Monoclinic Mn2AlP from first principles

This crystal was built from Mn2AlAs (P21; itself made from CoSi by substitution) by replacing As by P.

Structure relaxed by PBE in our DFT code. Also run on that structure: LAK (VASP). Relaxed separately: the machine-learned potential PET-OMat-S.

Computing times, on virtual CPUs of a shared Intel Xeon (Granite Rapids) server
Method | k-points | One run
PBE (our DFT code) | 8×8×8 | 1.8 min on 6 CPUs
LAK (VASP) | 8×8×8 | not given
PET-OMat-S | n/a | under 1 s on 1 CPU
One run is the wall time to compute the 8-atom cell from scratch, at fixed geometry with those k-points, plus any analysis of its bands, orbitals and charges, which differs between methods.

The density of states is a broadened average over interpolated bands, and can be 20% or more from the value at the Fermi level itself. The formation energy's elemental references include antiferromagnetic fcc Mn and orthorhombic P. The spins were started parallel, and another order may lie lower.

The crystal is monoclinic (P21). Its primitive cell in POSCAR format:
Mn2AlP
1.0
4.6089 0 -0.1448
0 4.5639 0
-0.144 0 4.5304
Al Mn P
2 4 2
Direct
0.35 0.6477 0.912
0.65 0.1477 0.088
0.8798 0.6356 0.1364
0.6486 0.3738 0.5981
0.3514 0.8738 0.4019
0.1202 0.1356 0.8636
0.1755 0.3429 0.3998
0.8245 0.8429 0.6002

Property | PBE | PET-OMat-S | LAK
Formation energy (eV/atom) | −0.417 | −0.418 | n/a
Spin moment per atom (μB) | 0.50 | n/a | 1.04
Volume per atom (Å³) | 11.90 | 12.16 | n/a
Bulk modulus (GPa) | n/a | 128 | n/a
Density of states at E_F (states/eV per atom) | 0.56 | n/a | 0.38

It has no band gap in PBE, and the states at the Fermi level are mainly Mn d.

At 0 K, PET-OMat-S finds no imaginary vibration in a supercell of 64 atoms.